Crystal record: Mn3Co3Ni2N2 (P-4m2)

The starting structure is that of Fe3PdN (Pm-3m), with Pd replaced by Ni and Fe replaced by equal parts of Mn and Co in one ordered arrangement.

Structure relaxed by PBEsol in the program Quantum ESPRESSO. Relaxed separately: the machine-learned potential PET-OMat-S.

Computing times, on virtual CPUs of a shared server
Method | k-points | One run
PBEsol (Quantum ESPRESSO) | 8×8×4 | 5.5 min on 8 CPUs
PET-OMat-S | n/a | under 1 s on 1 CPU
One run is the wall time to compute the 10-atom cell from scratch, at fixed geometry with those k-points, plus any analysis of its bands, orbitals and charges, which differs between methods.

The density of states is a broadened average over interpolated bands, and can be 20% or more from the value at the Fermi level itself. The formation energy's elemental references include antiferromagnetic fcc Mn. The spins were started parallel, and another order may lie lower.

Formation energy (eV/atom): PBEsol gives −0.136, PET-OMat-S gives −0.112
Spin moment per atom (μB): PBEsol gives 1.04
Volume per atom (Å³): PBEsol gives 10.04, PET-OMat-S gives 10.38
Bulk modulus (GPa): PET-OMat-S gives 109
Density of states at E_F (states/eV per atom): PBEsol gives 1.00

It has no band gap in PBEsol, and the states at the Fermi level are mainly Co d and Mn d. Local-orbital PBE in the program CP2K has no result, as it didn't converge within the allowed steps.

At 0 K, PET-OMat-S finds no imaginary vibration in a supercell of 40 atoms. In PBEsol another ordering, of space group Pmmm, lies 6 meV/atom lower.

data_Mn3Co3Ni2N2
_symmetry_space_group_name_H-M 'P-4m2'
_symmetry_Int_Tables_number 115
_cell_length_a 3.676
_cell_length_b 3.676
_cell_length_c 7.432
_cell_angle_alpha 90
_cell_angle_beta 90
_cell_angle_gamma 90
loop_
_atom_site_label
_atom_site_fract_x
_atom_site_fract_y
_atom_site_fract_z
N1 0.5 0.5 0.252
Mn1 0.5 0 0.2663
Mn2 0.5 0.5 0
Co1 0 0.5 0.2497
Co2 0.5 0.5 0.5
Ni1 0 0 0
Ni2 0 0 0.5